Relaxed structures: Cd3Zn3Se5Te

In Cd3Zn3Se5Te, every Zn atom was replaced by Be, Mg, Sn or Hg. Each began in the structure of Cd3Zn3Se5Te, and the atoms and the lattice relaxed within its symmetry.

Cd3Zn3Se5Te (P3m1), relaxed in PBEsol+D3 (SIESTA):
{"group": "P3m1", "cell": {"a": 4.175, "c": 20.533}, "sites": [["Cd", "1b", "1/3", "2/3", 0.0102], ["Cd", "1b", "1/3", "2/3", 0.6632], ["Cd", "1c", "2/3", "1/3", 0.4892], ["Se", "1b", "1/3", "2/3", 0.1374], ["Se", "1b", "1/3", "2/3", 0.4429], ["Se", "1c", "2/3", "1/3", 0.2905], ["Se", "1c", "2/3", "1/3", 0.616], ["Se", "1c", "2/3", "1/3", 0.9637], ["Te", "1b", "1/3", "2/3", 0.7984], ["Zn", "1b", "1/3", "2/3", 0.3239], ["Zn", "1c", "2/3", "1/3", 0.171], ["Zn", "1c", "2/3", "1/3", 0.8452]]}

Cd3Be3Se5Te (P3m1), relaxed in PBEsol (our DFT code):
{"group": "P3m1", "cell": {"a": 3.985, "c": 20.169}, "sites": [["Be", "1b", "1/3", "2/3", 0.3187], ["Be", "1c", "2/3", "1/3", 0.1765], ["Be", "1c", "2/3", "1/3", 0.8483], ["Cd", "1b", "1/3", "2/3", 0.0154], ["Cd", "1b", "1/3", "2/3", 0.6712], ["Cd", "1c", "2/3", "1/3", 0.4851], ["Se", "1b", "1/3", "2/3", 0.1442], ["Se", "1b", "1/3", "2/3", 0.4276], ["Se", "1c", "2/3", "1/3", 0.2864], ["Se", "1c", "2/3", "1/3", 0.613], ["Se", "1c", "2/3", "1/3", 0.9574], ["Te", "1b", "1/3", "2/3", 0.808]]}

Cd3Mg3Se5Te (P3m1), relaxed in r2SCAN (our DFT code):
{"group": "P3m1", "cell": {"a": 4.338, "c": 21.135}, "sites": [["Cd", "1b", "1/3", "2/3", 0.0086], ["Cd", "1b", "1/3", "2/3", 0.6591], ["Cd", "1c", "2/3", "1/3", 0.4913], ["Mg", "1b", "1/3", "2/3", 0.3272], ["Mg", "1c", "2/3", "1/3", 0.1697], ["Mg", "1c", "2/3", "1/3", 0.8442], ["Se", "1b", "1/3", "2/3", 0.1344], ["Se", "1b", "1/3", "2/3", 0.4492], ["Se", "1c", "2/3", "1/3", 0.2915], ["Se", "1c", "2/3", "1/3", 0.6171], ["Se", "1c", "2/3", "1/3", 0.9662], ["Te", "1b", "1/3", "2/3", 0.7931]]}

Cd3Mg3Se5Te (P3m1), relaxed in PBEsol (our DFT code):
{"group": "P3m1", "cell": {"a": 4.315, "c": 20.999}, "sites": [["Cd", "1b", "1/3", "2/3", 0.0085], ["Cd", "1b", "1/3", "2/3", 0.6586], ["Cd", "1c", "2/3", "1/3", 0.4916], ["Mg", "1b", "1/3", "2/3", 0.3275], ["Mg", "1c", "2/3", "1/3", 0.1694], ["Mg", "1c", "2/3", "1/3", 0.8441], ["Se", "1b", "1/3", "2/3", 0.134], ["Se", "1b", "1/3", "2/3", 0.4503], ["Se", "1c", "2/3", "1/3", 0.2918], ["Se", "1c", "2/3", "1/3", 0.6172], ["Se", "1c", "2/3", "1/3", 0.9668], ["Te", "1b", "1/3", "2/3", 0.7921]]}

Cd3Sn3Se5Te (P3m1), unstable to distortion according to a learned potential, relaxed in r2SCAN (our DFT code):
{"group": "P3m1", "cell": {"a": 4.301, "c": 25.344}, "sites": [["Cd", "1b", "1/3", "2/3", 0.0001], ["Cd", "1b", "1/3", "2/3", 0.6518], ["Cd", "1c", "2/3", "1/3", 0.512], ["Se", "1b", "1/3", "2/3", 0.1102], ["Se", "1b", "1/3", "2/3", 0.4794], ["Se", "1c", "2/3", "1/3", 0.2932], ["Se", "1c", "2/3", "1/3", 0.6216], ["Se", "1c", "2/3", "1/3", 0.9672], ["Sn", "1b", "1/3", "2/3", 0.3483], ["Sn", "1c", "2/3", "1/3", 0.1636], ["Sn", "1c", "2/3", "1/3", 0.835], ["Te", "1b", "1/3", "2/3", 0.7694]]}

Cd3Sn3Se5Te (P3m1), unstable to distortion according to a learned potential, relaxed in PBEsol (our DFT code):
{"group": "P3m1", "cell": {"a": 4.279, "c": 24.635}, "sites": [["Cd", "1b", "1/3", "2/3", 0.0015], ["Cd", "1b", "1/3", "2/3", 0.6526], ["Cd", "1c", "2/3", "1/3", 0.5102], ["Se", "1b", "1/3", "2/3", 0.1118], ["Se", "1b", "1/3", "2/3", 0.4755], ["Se", "1c", "2/3", "1/3", 0.2912], ["Se", "1c", "2/3", "1/3", 0.6202], ["Se", "1c", "2/3", "1/3", 0.9664], ["Sn", "1b", "1/3", "2/3", 0.3482], ["Sn", "1c", "2/3", "1/3", 0.1663], ["Sn", "1c", "2/3", "1/3", 0.8377], ["Te", "1b", "1/3", "2/3", 0.7701]]}

Cd3Hg3Se5Te (P3m1), relaxed in r2SCAN (our DFT code):
{"group": "P3m1", "cell": {"a": 4.404, "c": 21.57}, "sites": [["Cd", "1b", "1/3", "2/3", 0.0041], ["Cd", "1b", "1/3", "2/3", 0.6575], ["Cd", "1c", "2/3", "1/3", 0.4952], ["Hg", "1b", "1/3", "2/3", 0.3324], ["Hg", "1c", "2/3", "1/3", 0.1678], ["Hg", "1c", "2/3", "1/3", 0.8425], ["Se", "1b", "1/3", "2/3", 0.1279], ["Se", "1b", "1/3", "2/3", 0.4573], ["Se", "1c", "2/3", "1/3", 0.2924], ["Se", "1c", "2/3", "1/3", 0.6191], ["Se", "1c", "2/3", "1/3", 0.9661], ["Te", "1b", "1/3", "2/3", 0.7896]]}

Cd3Hg3Se5Te (P3m1), relaxed in PBEsol (our DFT code):
{"group": "P3m1", "cell": {"a": 4.365, "c": 21.393}, "sites": [["Cd", "1b", "1/3", "2/3", 0.0042], ["Cd", "1b", "1/3", "2/3", 0.6576], ["Cd", "1c", "2/3", "1/3", 0.4954], ["Hg", "1b", "1/3", "2/3", 0.3324], ["Hg", "1c", "2/3", "1/3", 0.1677], ["Hg", "1c", "2/3", "1/3", 0.8425], ["Se", "1b", "1/3", "2/3", 0.1279], ["Se", "1b", "1/3", "2/3", 0.4572], ["Se", "1c", "2/3", "1/3", 0.2923], ["Se", "1c", "2/3", "1/3", 0.6192], ["Se", "1c", "2/3", "1/3", 0.9659], ["Te", "1b", "1/3", "2/3", 0.7895]]}

Cd3Hg3Se5Te (P3m1), relaxed in PBEsol+D3 (SIESTA):
{"group": "P3m1", "cell": {"a": 4.361, "c": 21.012}, "sites": [["Cd", "1b", "1/3", "2/3", 0.0046], ["Cd", "1b", "1/3", "2/3", 0.6562], ["Cd", "1c", "2/3", "1/3", 0.4945], ["Hg", "1b", "1/3", "2/3", 0.331], ["Hg", "1c", "2/3", "1/3", 0.1662], ["Hg", "1c", "2/3", "1/3", 0.8424], ["Se", "1b", "1/3", "2/3", 0.1295], ["Se", "1b", "1/3", "2/3", 0.4574], ["Se", "1c", "2/3", "1/3", 0.2928], ["Se", "1c", "2/3", "1/3", 0.6195], ["Se", "1c", "2/3", "1/3", 0.9677], ["Te", "1b", "1/3", "2/3", 0.7898]]}

Cd3Sn3Se5Te (P3m1), held on the lattice of Cd3Zn3Se5Te, relaxed in r2SCAN (our DFT code):
{"group": "P3m1", "cell": {"a": 4.214, "c": 20.859}, "sites": [["Cd", "1b", "1/3", "2/3", 0.6185], ["Cd", "1b", "1/3", "2/3", 0.9568], ["Cd", "1c", "2/3", "1/3", 0.524], ["Se", "1b", "1/3", "2/3", 0.1051], ["Se", "1b", "1/3", "2/3", 0.4831], ["Se", "1c", "2/3", "1/3", 0.0027], ["Se", "1c", "2/3", "1/3", 0.2828], ["Se", "1c", "2/3", "1/3", 0.6553], ["Sn", "1b", "1/3", "2/3", 0.3457], ["Sn", "1c", "2/3", "1/3", 0.1521], ["Sn", "1c", "2/3", "1/3", 0.8507], ["Te", "1b", "1/3", "2/3", 0.7748]]}

Cd3Sn3Se5Te (P3m1), held on the lattice of Cd3Zn3Se5Te, relaxed in PBEsol (our DFT code):
{"group": "P3m1", "cell": {"a": 4.182, "c": 20.694}, "sites": [["Cd", "1b", "1/3", "2/3", 0.6172], ["Cd", "1b", "1/3", "2/3", 0.9524], ["Cd", "1c", "2/3", "1/3", 0.5269], ["Se", "1b", "1/3", "2/3", 0.1023], ["Se", "1b", "1/3", "2/3", 0.4815], ["Se", "1c", "2/3", "1/3", 0.0039], ["Se", "1c", "2/3", "1/3", 0.2823], ["Se", "1c", "2/3", "1/3", 0.6601], ["Sn", "1b", "1/3", "2/3", 0.3461], ["Sn", "1c", "2/3", "1/3", 0.1517], ["Sn", "1c", "2/3", "1/3", 0.8527], ["Te", "1b", "1/3", "2/3", 0.7746]]}
